Relaxed structures: LaPb3

In LaPb3, a fraction x of the Pb atoms was replaced by Sn. Every composition used one cell of 4 atoms with 3 of these sites, and the atoms and the lattice relaxed.

LaPb3 (Pm-3m), relaxed in rSCAN (VASP):
{"group": "Pm-3m", "cell": {"a": 4.945}, "sites": [["La", "1a", 0, 0, 0], ["Pb", "3c", 0, 0.5, 0.5]]}

LaSnPb2 (P4/mmm), relaxed in rSCAN (VASP):
{"group": "P4/mmm", "cell": {"a": 4.899, "c": 4.902}, "sites": [["La", "1a", 0, 0, 0], ["Pb", "2e", 0, 0.5, 0.5], ["Sn", "1c", 0.5, 0.5, 0]]}
